Relaxed structures: Sr3AlNbO7

Biaxial strain was applied to Sr3AlNbO7 in the (001) plane. Positive strain is tensile. The atoms and the rest of the lattice relaxed, so that the only stress is the imposed one.

Sr3AlNbO7 (I4mm), -0.5% biaxial strain in the (001) plane, relaxed in PBEsol (GPAW):
{"group": "I4mm", "cell": {"a": 3.875, "c": 20.674}, "sites": [["Al", "2a", 0, 0, 0.8973], ["Nb", "2a", 0, 0, 0.0947], ["O", "2a", 0, 0, 0.0029], ["O", "2a", 0, 0, 0.1938], ["O", "2a", 0, 0, 0.806], ["O", "4b", 0, 0.5, 0.0995], ["O", "4b", 0, 0.5, 0.4052], ["Sr", "2a", 0, 0, 0.3199], ["Sr", "2a", 0, 0, 0.4829], ["Sr", "2a", 0, 0, 0.6932]]}

Sr3AlNbO7 (I4mm), +0.5% biaxial strain in the (001) plane, relaxed in PBEsol (GPAW):
{"group": "I4mm", "cell": {"a": 3.914, "c": 20.469}, "sites": [["Al", "2a", 0, 0, 0.8982], ["Nb", "2a", 0, 0, 0.0947], ["O", "2a", 0, 0, 0.002], ["O", "2a", 0, 0, 0.1937], ["O", "2a", 0, 0, 0.8061], ["O", "4b", 0, 0.5, 0.0987], ["O", "4b", 0, 0.5, 0.4056], ["Sr", "2a", 0, 0, 0.3205], ["Sr", "2a", 0, 0, 0.4835], ["Sr", "2a", 0, 0, 0.6927]]}

Sr3AlNbO7 (I4mm), +1% biaxial strain in the (001) plane, other dimensions held, relaxed in PBEsol (GPAW):
{"group": "I4mm", "cell": {"a": 3.934, "c": 20.566}, "sites": [["Al", "2a", 0, 0, 0.898], ["Nb", "2a", 0, 0, 0.0948], ["O", "2a", 0, 0, 0.0024], ["O", "2a", 0, 0, 0.1934], ["O", "2a", 0, 0, 0.8062], ["O", "4b", 0, 0.5, 0.0988], ["O", "4b", 0, 0.5, 0.4055], ["Sr", "2a", 0, 0, 0.3207], ["Sr", "2a", 0, 0, 0.4832], ["Sr", "2a", 0, 0, 0.6926]]}
